Relaxed structures: KO4Cl

Films of KO4Cl with (001) faces were cut to different thicknesses. Each has the bulk's composition, and bare surfaces. The in-plane lattice was held at the bulk's, and all atoms relaxed.

KO4Cl (Pnma), relaxed in PBEsol (GPAW):
{"group": "Pnma", "cell": {"a": 8.831, "b": 5.653, "c": 7.265}, "sites": [["Cl", "4c", 0.0692, 0.25, 0.812], ["K", "4c", 0.1809, 0.25, 0.3405], ["O", "4c", 0.076, 0.75, 0.0938], ["O", "4c", 0.1937, 0.25, 0.9445], ["O", "8d", 0.0812, 0.0391, 0.6947]]}

The (001) surface of KO4Cl (Pnma), 3.6 Å film, relaxed in PBEsol (GPAW):
12
Lattice="8.8294 0 0 0 5.6524 0 0 0 15.8188" pbc="T T F"
O 2.596 4.239 6.616
O 5.004 4.239 6.613
Cl 3.801 4.239 7.434
O 8.217 3.036 7.532
O 8.217 5.443 7.532
K 1.595 1.413 7.91
K 6.009 1.413 7.909
O 3.802 3.036 8.286
O 3.802 5.443 8.286
Cl 8.216 4.239 8.384
O 0.59 4.239 9.206
O 7.011 4.239 9.203

The (001) surface of KO4Cl (Pnma), 7.3 Å film, relaxed in PBEsol (GPAW):
24
Lattice="8.8294 0 0 0 5.6524 0 0 0 19.4471" pbc="T T F"
O 2.576 4.239 6.499
O 4.978 4.239 6.59
O 8.111 3.039 7.446
Cl 3.755 4.239 7.358
O 8.111 5.439 7.446
K 1.533 1.413 7.514
O 3.708 3.044 8.23
O 3.708 5.435 8.23
Cl 8.171 4.239 8.278
K 6.003 1.413 8.656
O 0.585 4.239 9.047
O 7.019 4.239 9.191
O 1.81 1.413 10.256
O 8.245 1.413 10.4
K 2.827 4.239 10.791
O 5.122 0.218 11.217
Cl 0.659 1.413 11.169
O 5.122 2.608 11.217
K 7.296 4.239 11.933
O 0.718 0.213 12.002
O 0.718 2.613 12.002
Cl 5.074 1.413 12.09
O 3.852 1.413 12.857
O 6.253 1.413 12.949

The (001) surface of KO4Cl (Pnma), 10.9 Å film, relaxed in PBEsol (GPAW):
36
Lattice="8.8294 0 0 0 5.6524 0 0 0 23.0754" pbc="T T F"
O 2.629 4.239 6.455
O 5.028 4.239 6.617
Cl 3.781 4.239 7.35
K 1.551 1.413 7.461
O 8.129 3.04 7.478
O 8.129 5.438 7.478
O 3.712 3.043 8.218
O 3.712 5.436 8.218
Cl 8.217 4.239 8.314
K 6.031 1.413 8.553
O 0.665 4.239 9.024
O 7.106 4.239 9.269
O 1.785 1.413 10.206
O 8.224 1.413 10.366
K 2.822 4.239 10.841
O 5.123 0.221 11.105
Cl 0.638 1.413 11.116
O 5.123 2.605 11.105
O 0.709 0.221 11.97
Cl 5.053 1.413 11.959
O 0.709 2.605 11.97
K 7.237 4.239 12.234
O 3.81 1.413 12.709
O 6.2 1.413 12.87
O 2.692 4.239 13.806
O 5.08 4.239 14.052
K 1.616 1.413 14.523
Cl 3.802 4.239 14.761
O 8.126 3.043 14.858
O 8.126 5.436 14.858
K 5.966 1.413 15.614
O 3.715 3.04 15.597
O 3.715 5.438 15.597
Cl 8.196 4.239 15.726
O 0.613 4.239 16.458
O 7.044 4.239 16.621
